Crystal record: RbCaBrI2 (P21/m)

The starting structure is a calculated one from the Alexandria database (agm004988476).

The geometry is from HSE06 (our DFT code, 420 eV cutoff) under symmetry constraints. Single-point runs followed with r2SCAN+SOC (our DFT code). Values from r2SCAN (our DFT code) and the machine-learned potential MACE-MPA-0 follow a separate relaxation.

Computing times, on virtual CPUs of a shared AMD EPYC server
Method | k-points | One run
HSE06 (our DFT code) | 3×6×3 | 55 s on 4 CPUs
HSE06 (VASP) | 2×3×2 | not given
r2SCAN (our DFT code) | 3×6×3 | 76 s on 1 CPU
r2SCAN+SOC (our DFT code) | 3×6×3 | 73 s on 2 CPUs
HISS (our DFT code) | 2×3×2 | 87 s on 1 CPU
MACE-MPA-0 | n/a | under 1 s on 1 CPU
One run is the wall time to compute the 10-atom cell from scratch, at fixed geometry with those k-points, plus any analysis of its bands, orbitals and charges, which differs between methods. Semilocal runs correct the energies, forces and stresses of HSE06 (VASP) and HISS (our DFT code) for a coarse k-mesh, and a single run's time leaves them out.

The formation energy's elemental references include the Br2 molecule and the I2 molecule.

Monoclinic, P21/m (No. 11), with a = 9.502 Å, b = 4.710 Å, c = 9.942 Å, β = 99.8°
Ca 2e (0.658, 1/4, 0.166)
Br 2e (0.940, 1/4, 0.299)
Rb 2e (0.192, 3/4, 0.377)
I 2e (0.410, 1/4, 0.643), 2e (0.319, 1/4, 0.049)

Rb has 3 Br at 3.36 to 3.65 and 3 I at 3.82 to 3.87 Å; Ca has 1 Br at 2.78 and 5 I at 3.16 to 3.23 Å.

At 0 K, PBEsol in our DFT code finds no imaginary vibration at the zone centre.

Property | HSE06 | r2SCAN | r2SCAN+SOC | MACE-MPA-0
Band gap (eV) | 4.96 | 4.26 | 4.16 | n/a
Formation energy (eV/atom) | −1.916 | −2.056 | n/a | −1.845
Volume per atom (Å³) | 43.84 | 42.64 | n/a | 44.09
Bulk modulus (GPa) | n/a | n/a | n/a | 9
Harmonic-mean electron mass (m_e) | n/a | 0.757 | 0.785 | n/a
Harmonic-mean hole mass (m_e) | n/a | 2.00 | 1.35 | n/a

In HSE06 the gap is nearly direct. Local-orbital PBEsol+D3(BJ) in the program GPAW disagrees on the harmonic-mean electron mass, giving 0.333 m_e. LDA in the program VASP disagrees on the harmonic-mean electron mass, giving 0.333 m_e.